Relaxed structures: InAlBP3

Films of InAlBP3 with (11-20) faces were cut to different thicknesses. Each has the bulk's composition, and bare surfaces. Indices refer to the conventional cell of the ordered crystal (P3m1). The in-plane lattice was held at the bulk's, and all atoms relaxed.

InAlBP3 (P3m1), relaxed in HSE06:
{"group": "P3m1", "cell": {"a": 3.739, "c": 9.451}, "sites": [["Al", "1b", "1/3", "2/3", 0.0175], ["B", "1a", 0, 0, 0.3183], ["In", "1c", "2/3", "1/3", 0.6501], ["P", "1a", 0, 0, 0.1105], ["P", "1b", "1/3", "2/3", 0.7713], ["P", "1c", "2/3", "1/3", 0.3823]]}

The (11-20) surface of InAlBP3 (P3m1), 3.7 Å film, relaxed in HSE06:
12
Lattice="9.4475 0 0 0 6.4769 0 0 0 14.8616" pbc="T T F"
P 2.027 2.984 6.026
P 8.332 5.403 6.311
P 5.753 0.809 6.972
Al 9.423 3.489 7.051
B 6.612 5.541 7.174
In 3.28 1.204 7.273
In 3.28 4.443 7.589
B 6.612 2.303 7.688
Al 9.423 0.251 7.81
P 5.753 4.047 7.889
P 8.332 2.165 8.55
P 2.027 6.222 8.836

The (11-20) surface of InAlBP3 (P3m1), 3.7 Å film, relaxed in PBEsol:
12
Lattice="9.448 0 0 0 6.4494 0 0 0 14.8616" pbc="T T F"
P 2.011 2.935 6.025
P 8.324 5.389 6.285
P 5.759 0.809 6.979
Al 9.43 3.498 7.084
B 6.62 5.529 7.172
In 3.286 1.188 7.307
In 3.286 4.413 7.554
B 6.62 2.304 7.689
Al 9.43 0.274 7.777
P 5.759 4.034 7.882
P 8.324 2.164 8.577
P 2.011 6.16 8.836

The (11-20) surface of InAlBP3 (P3m1), 3.7 Å film, relaxed in r2SCAN:
12
Lattice="9.4597 0 0 0 6.4956 0 0 0 14.8616" pbc="T T F"
P 2.028 2.995 6.023
P 8.347 5.417 6.32
P 5.759 0.807 6.987
Al 9.437 3.497 7.046
B 6.621 5.558 7.176
In 3.282 1.212 7.276
In 3.282 4.46 7.586
B 6.621 2.31 7.686
Al 9.437 0.25 7.816
P 5.759 4.055 7.875
P 8.347 2.169 8.541
P 2.028 6.243 8.839

The (11-20) surface of InAlBP3 (P3m1), 5.6 Å film, relaxed in HSE06:
18
Lattice="9.4475 0 0 0 6.4769 0 0 0 16.7233" pbc="T T F"
P 2.249 3.445 6.001
P 8.295 5.382 6.26
In 3.171 1.266 6.646
Al 0.016 3.478 6.75
P 5.687 0.764 7.258
B 6.759 5.528 7.442
P 8.512 2.046 8.362
B 6.562 2.22 8.362
In 3.182 4.146 8.362
P 5.771 4.076 8.362
Al 9.015 6.189 8.362
P 1.994 6.366 8.362
B 6.759 5.528 9.282
P 5.687 0.764 9.465
Al 0.016 3.478 9.973
In 3.171 1.266 10.077
P 8.295 5.382 10.463
P 2.249 3.445 10.723

The (11-20) surface of InAlBP3 (P3m1), 5.6 Å film, relaxed in PBEsol:
18
Lattice="9.448 0 0 0 6.4494 0 0 0 16.7233" pbc="T T F"
P 2.259 3.462 6
P 8.282 5.365 6.247
In 3.165 1.27 6.658
Al 0.031 3.476 6.773
P 5.69 0.754 7.252
B 6.755 5.493 7.431
P 8.515 2.027 8.362
B 6.568 2.202 8.362
P 5.778 4.047 8.362
In 3.187 4.109 8.362
Al 9.007 6.144 8.362
P 1.978 6.327 8.362
B 6.755 5.493 9.292
P 5.69 0.754 9.471
Al 0.031 3.476 9.95
In 3.165 1.27 10.065
P 8.282 5.365 10.476
P 2.259 3.462 10.723

The (11-20) surface of InAlBP3 (P3m1), 5.6 Å film, relaxed in r2SCAN:
18
Lattice="9.4597 0 0 0 6.4956 0 0 0 16.7233" pbc="T T F"
P 2.245 3.46 5.998
P 8.307 5.396 6.262
In 3.169 1.271 6.64
Al 0.016 3.489 6.749
P 5.694 0.766 7.254
B 6.77 5.543 7.439
P 8.529 2.054 8.362
B 6.576 2.226 8.362
P 5.781 4.084 8.362
In 3.185 4.152 8.362
Al 9.034 6.211 8.362
P 1.994 6.381 8.362
B 6.77 5.543 9.284
P 5.694 0.766 9.469
Al 0.016 3.489 9.974
In 3.169 1.271 10.083
P 8.307 5.396 10.461
P 2.245 3.46 10.725

The (11-20) surface of InAlBP3 (P3m1), 7.4 Å film, relaxed in HSE06:
24
Lattice="9.4475 0 0 0 6.4769 0 0 0 18.5849" pbc="T T F"
P 2.183 3.306 5.908
P 8.261 5.396 6.286
In 3.398 1.275 6.71
P 5.923 0.946 6.838
Al 9.44 3.424 6.792
B 6.582 5.541 7.203
In 3.178 4.205 8.108
Al 9.204 6.388 8.208
P 8.395 2.096 8.411
P 5.78 4.233 8.428
P 2.106 6.427 8.361
B 6.406 2.102 8.454
B 6.406 5.34 10.131
P 5.78 0.994 10.157
P 2.106 3.188 10.224
P 8.395 5.335 10.174
Al 9.204 3.15 10.377
In 3.178 0.967 10.477
B 6.582 2.302 11.382
P 5.923 4.184 11.747
Al 9.44 0.186 11.793
In 3.398 4.513 11.875
P 8.261 2.158 12.299
P 2.183 0.068 12.677

The (11-20) surface of InAlBP3 (P3m1), 7.4 Å film, relaxed in PBEsol:
24
Lattice="9.448 0 0 0 6.4494 0 0 0 18.5849" pbc="T T F"
P 2.193 3.306 5.902
P 8.25 5.383 6.274
In 3.393 1.279 6.744
Al 0.008 3.428 6.817
P 5.921 0.929 6.865
B 6.582 5.512 7.219
In 3.192 4.179 8.105
Al 9.196 6.351 8.205
P 8.387 2.085 8.413
P 5.786 4.204 8.433
P 2.098 6.389 8.38
B 6.404 2.1 8.464
B 6.404 5.325 10.121
P 5.786 0.98 10.152
P 2.098 3.164 10.205
P 8.387 5.31 10.172
Al 9.196 3.126 10.38
In 3.192 0.954 10.48
B 6.582 2.288 11.366
P 5.921 4.154 11.72
Al 0.008 0.203 11.768
In 3.393 4.503 11.841
P 8.25 2.159 12.31
P 2.193 0.081 12.683

The (11-20) surface of InAlBP3 (P3m1), 7.4 Å film, relaxed in r2SCAN:
24
Lattice="9.4597 0 0 0 6.4956 0 0 0 18.5849" pbc="T T F"
P 2.179 3.318 5.902
P 8.28 5.412 6.292
In 3.391 1.283 6.713
P 5.919 0.945 6.835
Al 9.45 3.433 6.784
B 6.587 5.563 7.19
In 3.186 4.214 8.102
Al 9.223 6.406 8.211
B 6.421 2.102 8.443
P 8.414 2.1 8.405
P 5.789 4.252 8.414
P 2.11 6.439 8.366
B 6.421 5.35 10.142
P 5.789 1.004 10.171
P 2.11 3.191 10.219
P 8.414 5.348 10.18
Al 9.223 3.159 10.374
In 3.186 0.967 10.483
B 6.587 2.315 11.395
Al 9.45 0.185 11.801
P 5.919 4.193 11.75
In 3.391 4.531 11.872
P 8.28 2.165 12.293
P 2.179 0.071 12.683

The (11-20) surface of InAlBP3 (P3m1), 9.3 Å film, relaxed in HSE06:
30
Lattice="9.4475 0 0 0 6.4769 0 0 0 20.4466" pbc="T T F"
P 2.207 3.355 5.882
P 8.222 5.408 6.288
In 3.407 1.307 6.637
Al 0.001 3.446 6.748
P 5.927 0.96 6.906
B 6.592 5.55 7.273
In 3.219 4.222 8.103
P 2.066 6.412 8.203
Al 9.155 6.385 8.243
P 8.407 2.11 8.359
B 6.418 2.102 8.535
P 5.793 4.241 8.525
In 3.225 0.943 10.223
P 5.832 1.082 10.223
P 2.245 3.234 10.223
Al 9.35 3.182 10.223
B 6.386 5.325 10.223
P 8.38 5.341 10.223
B 6.418 2.102 11.911
P 5.793 4.241 11.922
P 8.407 2.11 12.087
P 2.066 6.412 12.243
Al 9.155 6.385 12.204
In 3.219 4.222 12.344
B 6.592 5.55 13.174
P 5.927 0.96 13.541
Al 0.001 3.446 13.699
In 3.407 1.307 13.81
P 8.222 5.408 14.159
P 2.207 3.355 14.564

The (11-20) surface of InAlBP3 (P3m1), 9.3 Å film, relaxed in PBEsol:
30
Lattice="9.448 0 0 0 6.4494 0 0 0 20.4466" pbc="T T F"
P 2.22 3.36 5.881
P 8.208 5.399 6.272
In 3.405 1.314 6.673
Al 0.02 3.458 6.777
P 5.929 0.943 6.936
B 6.597 5.523 7.294
In 3.235 4.195 8.105
Al 9.136 6.343 8.243
P 2.052 6.372 8.211
P 8.4 2.1 8.359
B 6.416 2.101 8.548
P 5.8 4.214 8.534
In 3.23 0.927 10.223
P 5.837 1.073 10.223
P 2.254 3.218 10.223
Al 9.359 3.164 10.223
B 6.375 5.298 10.223
P 8.362 5.311 10.223
B 6.416 2.101 11.898
P 5.8 4.214 11.913
P 8.4 2.1 12.087
Al 9.136 6.343 12.204
P 2.052 6.372 12.235
In 3.235 4.195 12.341
B 6.597 5.523 13.153
P 5.929 0.943 13.511
Al 0.02 3.458 13.669
In 3.405 1.314 13.774
P 8.208 5.399 14.174
P 2.22 3.36 14.566

The (11-20) surface of InAlBP3 (P3m1), 9.3 Å film, relaxed in r2SCAN:
30
Lattice="9.4597 0 0 0 6.4956 0 0 0 20.4466" pbc="T T F"
P 2.201 3.37 5.877
P 8.24 5.422 6.29
In 3.401 1.318 6.637
Al 9.458 3.455 6.743
P 5.924 0.96 6.897
B 6.596 5.574 7.259
In 3.224 4.232 8.101
P 2.069 6.428 8.205
Al 9.173 6.401 8.241
P 8.426 2.112 8.356
B 6.432 2.102 8.527
P 5.801 4.261 8.513
In 3.233 0.947 10.223
P 5.841 1.095 10.223
P 2.244 3.24 10.223
Al 9.362 3.19 10.223
B 6.402 5.329 10.223
P 8.398 5.354 10.223
B 6.432 2.102 11.919
P 5.801 4.261 11.934
P 8.426 2.112 12.091
P 2.069 6.428 12.242
Al 9.173 6.401 12.205
In 3.224 4.232 12.346
B 6.596 5.574 13.188
P 5.924 0.96 13.549
Al 9.458 3.455 13.704
In 3.401 1.318 13.81
P 8.24 5.422 14.156
P 2.201 3.37 14.57
